Crystal record: Ca2CrO3Cl (P4/nmm)

Ca2CrO3Cl was derived from Ca2FeO3Br (P4/nmm) by replacing Fe by Cr, then replacing Br by Cl.

rVV10: plane-wave DFT (VASP), gave the structure
HSE06+D3(BJ): hybrid DFT (our DFT code), at the rVV10 geometry
PET-OMat-S+D3(BJ): machine-learned potential, relaxed for itself

Computing times, on virtual CPUs of a shared AMD EPYC server
Method | k-points | One run
rVV10 (VASP) | 6×6×2 | not given
r2SCAN+rVV10 (our DFT code) | 6×6×2 | 55 s on 1 CPU
HSE06+D3(BJ) (our DFT code) | 5×5×2 | 1.7 min on 2 CPUs
HSE12 (our DFT code) | 5×5×2 | 2.3 min on 2 CPUs
PET-OMat-S+D3(BJ) | n/a | under 1 s on 1 CPU
PBEsol+DMFT (w2dynamics) | 10×10×4 | not given
One run is the wall time to compute the 14-atom cell from scratch, at fixed geometry with those k-points, plus any analysis of its bands, orbitals and charges, which differs between methods. Semilocal runs correct the energies, forces and stresses of HSE06+D3(BJ) (our DFT code) and HSE12 (our DFT code) for a coarse k-mesh, and a single run's time leaves them out. DMFT's k-points and times are for primitive cells, which can have fewer atoms, and one run covers its bands and all the iterations of its loop.

The HSE06+D3(BJ) k-mesh is coarse, which can put its gap about 0.05 eV off. The spins were started parallel, and another order may lie lower. The geometry comes from the rVV10 functional, which tends to make lattice constants too large, by up to about 3%.

{"space_group": "P4/nmm (No. 129, origin choice 1)", "abc_angstrom": [3.868, 3.868, 13.498], "angles": [90, 90, 90], "sites": [["O", "2c", 0, 0.5, 0.0708], ["O", "4f", 0, 0, 0.2321], ["Ca", "2c", 0.5, 0, 0.0947], ["Ca", "2c", 0.5, 0, 0.3408], ["Cr", "2c", 0, 0.5, 0.2106], ["Cl", "2c", 0, 0.5, 0.4231]]}

At 0 K, rVV10 in our DFT code finds a vibration that is very soft or unstable, though LDA in our DFT code finds no imaginary vibration at the zone centre.

Band gap (eV): rVV10 gives 0.86, HSE06+D3(BJ) gives 3.76
Formation energy (eV/atom): rVV10 gives −2.707
Spin moment per atom (μB): rVV10 gives 0.43, HSE06+D3(BJ) gives 0.43
Volume per atom (Å³): rVV10 gives 14.43, PET-OMat-S+D3(BJ) gives 14.24

In rVV10 the valence edge is mainly Cr d; the conduction edge is mainly Cr d. LDA in our DFT code disagrees on the volume per atom, giving 13.21 Å³. Dynamical mean-field theory (PBEsol+DMFT in w2dynamics; U = 5.7 eV and J = 0.7 eV on Cr d; a static U of 4 eV on Cl p and 8 eV on O p) describes the paramagnet at 600 K. Such results depend on U and J, and a gap is typically 0.6 eV off. The paramagnet is an insulator, whose states are 75% Cr d just below the gap and 78% just above. It has a gap of about 2.4 eV and unscreened d moments of up to 2.9 μB.